Tetragonal MgLa3Al2 from first principles

The starting structure is a calculated one from the Alexandria database (agm003439408).

How was it computed?
We optimised the atoms and lattice with plane-wave r2SCAN in our DFT code, keeping the symmetry. We then ran the hybrid HSE06 (our DFT code) on the result. For comparison we relaxed it with PBEsol (our DFT code) and the machine-learned potential PET-MAD-S 1.6.

Computing times, on virtual CPUs of a shared AMD EPYC server
Method | k-points | One run
r2SCAN (our DFT code) | 10×10×3 | 46 s on 1 CPU
r2SCAN (VASP) | 10×10×3 | not given
PBEsol (our DFT code) | 10×10×3 | 31 s on 1 CPU
mBEEF (VASP) | 10×10×3 | not given
r2SCAN+SOC (our DFT code) | 10×10×3 | 81 s on 1 CPU
HSE06 (our DFT code) | 10×10×3 | 50 s on 6 CPUs
PET-MAD-S 1.6 | n/a | under 1 s on 1 CPU
One run is the wall time to compute the 6-atom cell from scratch, at fixed geometry with those k-points, plus any analysis of its bands, orbitals and charges, which differs between methods.

HSE06 tends to make a metal's bands too wide and its moments too large, so a GGA is often nearer to measurement. The density of states is a broadened average over interpolated bands, and can be 20% or more from the value at the Fermi level itself.

Where are the atoms?
The crystal is tetragonal (P4/mmm). Its primitive cell in extended XYZ format, in Å:
6
Lattice="3.798 0 0 0 3.798 0 0 0 12.0566" pbc="T T T"
Mg 1.899 1.899 6.028
Al 1.899 1.899 1.984
Al 1.899 1.899 10.072
La 0 0 0
La 0 0 3.832
La 0 0 8.224

What is known of its stability?
At 0 K, PBEsol finds no imaginary vibration at the zone centre, though PET-MAD-S 1.6 finds almost no stiffness against one strain.

What does the calculation predict?
Property | Method and value
Formation energy (eV/atom) | r2SCAN gives −0.301, PBEsol gives −0.258, PET-MAD-S 1.6 gives −0.294
Volume per atom (Å³) | r2SCAN gives 28.99, PBEsol gives 27.50, PET-MAD-S 1.6 gives 29.10
Bulk modulus (GPa) | PBEsol gives 45
Density of states at E_F (states/eV per atom) | r2SCAN gives 0.67, HSE06 gives 0.58, PBEsol gives 0.84
Shear modulus (GPa) | PBEsol gives 23
Debye temperature from elasticity (K) | PBEsol gives 236
Highest phonon at Γ (cm⁻¹) | PBEsol gives 206, PET-MAD-S 1.6 gives 186

It has no band gap in r2SCAN. It has none in HSE06 either.